Tetragonal Mg8Ga from first principles

The starting structure is a calculated one from the Alexandria database (agm003300529).

The geometry is from r2SCAN (our DFT code, 500 eV cutoff) under symmetry constraints. Values from PBEsol (our DFT code), the machine-learned potential MACE-MPA-0 and r2SCAN+D3(BJ) (our DFT code) follow a separate relaxation.

Computing times, on virtual CPUs of a shared AMD EPYC server
Method | k-points | One run
r2SCAN (our DFT code) | 8×8×8 | 79 s on 1 CPU
r2SCAN (VASP) | 8×8×8 | not given
PBEsol (our DFT code) | 8×8×8 | 53 s on 1 CPU
r2SCAN+D3(BJ) (our DFT code) | 8×8×8 | 45 s on 1 CPU
HSE06 (our DFT code) | 8×8×8 | 78 s on 12 CPUs
MACE-MPA-0 | n/a | under 1 s on 1 CPU
One run is the wall time to compute the 9-atom cell from scratch, at fixed geometry with those k-points, plus any analysis of its bands, orbitals and charges, which differs between methods.

The density of states is a broadened average over interpolated bands, and can be 20% or more from the value at the Fermi level itself.

Formation energy (eV/atom): r2SCAN gives −0.017, PBEsol gives −0.024, MACE-MPA-0 gives −0.023, r2SCAN+D3(BJ) gives −0.021
Volume per atom (Å³): r2SCAN gives 21.53, PBEsol gives 21.50, MACE-MPA-0 gives 21.99, r2SCAN+D3(BJ) gives 20.98
Bulk modulus (GPa): PBEsol gives 40, MACE-MPA-0 gives 37
Density of states at E_F (states/eV per atom): r2SCAN gives 0.35, PBEsol gives 0.39, r2SCAN+D3(BJ) gives 0.34
Shear modulus (GPa): PBEsol gives 19, MACE-MPA-0 gives 15
Debye temperature from elasticity (K): PBEsol gives 343, MACE-MPA-0 gives 310
Highest phonon at Γ (cm⁻¹): PBEsol gives 248, MACE-MPA-0 gives 212

It has no band gap in r2SCAN, and the states at the Fermi level are mainly Mg p and Mg s. It has none in HSE06 either.

At 0 K, PBEsol finds no imaginary vibration at the zone centre.

The crystal is tetragonal (I4/mmm). Its primitive cell in extended XYZ format, in Å:
9
Lattice="-4.6801 4.6801 2.2117 4.6801 -4.6801 2.2117 4.6801 4.6801 -2.2117" pbc="T T T"
Mg 3.167 3.167 0
Mg 1.513 1.513 2.212
Mg 1.513 -1.513 2.212
Mg -1.513 1.513 2.212
Mg 3.068 0 0
Mg 6.292 0 0
Mg 0 3.068 0
Mg 0 6.292 0
Ga 0 0 0